Relaxed structures: MgCdZn2O4

One point defect at a time was put into MgCdZn2O4: Mg-on-Zn antisite (site 2 of 2); Cd vacancy. The perfect cell has 32 atoms. Its lattice was held, and the atoms relaxed.

MgCdZn2O4 (P3m1), relaxed in PBEsol (Quantum ESPRESSO):
{"group": "P3m1", "cell": {"a": 3.311, "c": 10.806}, "sites": [["Cd", "1c", "2/3", "1/3", 0.0061], ["Mg", "1c", "2/3", "1/3", 0.4981], ["O", "1a", 0, 0, 0.4466], ["O", "1a", 0, 0, 0.9168], ["O", "1c", "2/3", "1/3", 0.2107], ["O", "1c", "2/3", "1/3", 0.6807], ["Zn", "1a", 0, 0, 0.2649], ["Zn", "1a", 0, 0, 0.7365]]}

A neutral Mg-on-Zn antisite (site 2 of 2) in MgCdZn2O4 (P3m1), 32-atom cell, relaxed in PBEsol (Quantum ESPRESSO):
{"group": "P3m1", "cell": {"a": 6.623, "c": 10.806}, "sites": [["Cd", "1b", "1/3", "2/3", 0.004], ["Cd", "3d", 0.3341, 0.167, 0.0072], ["Mg", "1a", 0, 0, 0.7388], ["Mg", "1b", "1/3", "2/3", 0.4986], ["Mg", "3d", 0.3346, 0.1673, 0.4978], ["O", "1a", 0, 0, 0.4481], ["O", "1a", 0, 0, 0.9191], ["O", "1b", "1/3", "2/3", 0.2091], ["O", "1b", "1/3", "2/3", 0.6812], ["O", "3d", 0.0005, 0.5003, 0.4463], ["O", "3d", 0.3319, 0.1659, 0.6802], ["O", "3d", 0.333, 0.1665, 0.2115], ["O", "3d", 0.5006, 0.0013, 0.9162], ["Zn", "1a", 0, 0, 0.2661], ["Zn", "3d", 0.0009, 0.5005, 0.2647], ["Zn", "3d", 0.5012, 0.0024, 0.7354]]}
